Relaxed structures: AuCoO2

The amount of Pb in AuCoO2 was varied, by putting it in place of one Co atom in cells of 32 and 16 atoms. In each cell the atoms and the lattice relaxed.

AuCoO2 (P63/mmc), relaxed in r2SCAN+SOC (our DFT code):
{"group": "P6_3/mmc", "cell": {"a": 2.88, "c": 12.161}, "sites": [["Au", "2c", "1/3", "2/3", 0.25], ["Co", "2a", 0, 0, 0], ["O", "4f", "1/3", "2/3", 0.078]]}

Pb substituting for Co in AuCoO2 (P63/mmc), 12.5% Pb, relaxed in r2SCAN (our DFT code):
{"group": "P-3m1", "cell": {"a": 5.901, "c": 12.263}, "sites": [["Au", "2d", "1/3", "2/3", 0.7485], ["Au", "6i", 0.1684, 0.3369, 0.2559], ["Co", "1b", 0, 0, 0.5], ["Co", "3e", 0, 0.5, 0], ["Co", "3f", 0, 0.5, 0.5], ["O", "2d", "1/3", "2/3", 0.5767], ["O", "2d", "1/3", "2/3", 0.9207], ["O", "6i", 0.1662, 0.3325, 0.425], ["O", "6i", 0.1847, 0.3693, 0.0842], ["Pb", "1a", 0, 0, 0]]}

Pb substituting for Co in AuCoO2 (P63/mmc), 12.5% Pb, relaxed in PBEsol (our DFT code):
{"group": "P-3m1", "cell": {"a": 5.862, "c": 12.225}, "sites": [["Au", "2d", "1/3", "2/3", 0.7483], ["Au", "6i", 0.1683, 0.3365, 0.2561], ["Co", "1b", 0, 0, 0.5], ["Co", "3e", 0, 0.5, 0], ["Co", "3f", 0, 0.5, 0.5], ["O", "2d", "1/3", "2/3", 0.5762], ["O", "2d", "1/3", "2/3", 0.9208], ["O", "6i", 0.1662, 0.3323, 0.4256], ["O", "6i", 0.1863, 0.3725, 0.0843], ["Pb", "1a", 0, 0, 0]]}

Pb substituting for Co in AuCoO2 (P63/mmc), 12.5% Pb, relaxed in r2SCAN+SOC (our DFT code):
{"group": "P-3m1", "cell": {"a": 5.893, "c": 12.257}, "sites": [["Au", "2d", "1/3", "2/3", 0.7485], ["Au", "6i", 0.1684, 0.3369, 0.2559], ["Co", "1b", 0, 0, 0.5], ["Co", "3e", 0, 0.5, 0], ["Co", "3f", 0, 0.5, 0.5], ["O", "2d", "1/3", "2/3", 0.577], ["O", "2d", "1/3", "2/3", 0.9205], ["O", "6i", 0.1662, 0.3325, 0.4248], ["O", "6i", 0.1845, 0.369, 0.0844], ["Pb", "1a", 0, 0, 0]]}

Pb substituting for Co in AuCoO2 (P63/mmc), 25% Pb, relaxed in r2SCAN (our DFT code):
16
Lattice="2.9859 0 0 -1.493 2.5859 0 0 0 25.0106" pbc="T T T"
Pb 0 0 0
O 0 1.724 1.546
Au 0 1.724 3.563
O 0 1.724 5.639
Co 0 0 6.548
O 1.493 0.862 7.459
Au 1.493 0.862 9.527
O 1.493 0.862 11.595
Co 0 0 12.505
O 0 1.724 13.416
Au 0 1.724 15.484
O 0 1.724 17.551
Co 0 0 18.463
O 1.493 0.862 19.371
Au 1.493 0.862 21.447
O 1.493 0.862 23.464

Pb substituting for Co in AuCoO2 (P63/mmc), 25% Pb, relaxed in PBEsol (our DFT code):
16
Lattice="2.9659 0 0 -1.483 2.5686 0 0 0 24.8977" pbc="T T T"
Pb 0 0 0
O 0 1.712 1.568
Au 0 1.712 3.568
O 0 1.712 5.633
Co 0 0 6.529
O 1.483 0.856 7.429
Au 1.483 0.856 9.488
O 1.483 0.856 11.55
Co 0 0 12.449
O 0 1.712 13.347
Au 0 1.712 15.409
O 0 1.712 17.469
Co 0 0 18.368
O 1.483 0.856 19.265
Au 1.483 0.856 21.33
O 1.483 0.856 23.33

Pb substituting for Co in AuCoO2 (P63/mmc), 25% Pb, relaxed in r2SCAN+SOC (our DFT code):
16
Lattice="2.9793 0 0 -1.4896 2.5801 0 0 0 25.0196" pbc="T T T"
Pb 0 0 0
O 0 1.72 1.568
Au 0 1.72 3.57
O 0 1.72 5.643
Co 0 0 6.554
O 1.49 0.86 7.469
Au 1.49 0.86 9.532
O 1.49 0.86 11.596
Co 0 0 12.51
O 0 1.72 13.423
Au 0 1.72 15.488
O 0 1.72 17.55
Co 0 0 18.465
O 1.49 0.86 19.376
Au 1.49 0.86 21.45
O 1.49 0.86 23.452

Pb substituting for Co in AuCoO2 (P63/mmc), 25% Pb, relaxed in HSE06 (VASP):
16
Lattice="2.9883 0 0 -1.4942 2.588 0 0 0 24.9012" pbc="T T T"
Pb 0 0 0
O 0 1.725 1.512
Au 0 1.725 3.535
O 0 1.725 5.609
Co 0 0 6.513
O 1.494 0.863 7.419
Au 1.494 0.863 9.482
O 1.494 0.863 11.546
Co 0 0 12.451
O 0 1.725 13.355
Au 0 1.725 15.419
O 0 1.725 17.483
Co 0 0 18.388
O 1.494 0.863 19.292
Au 1.494 0.863 21.366
O 1.494 0.863 23.389
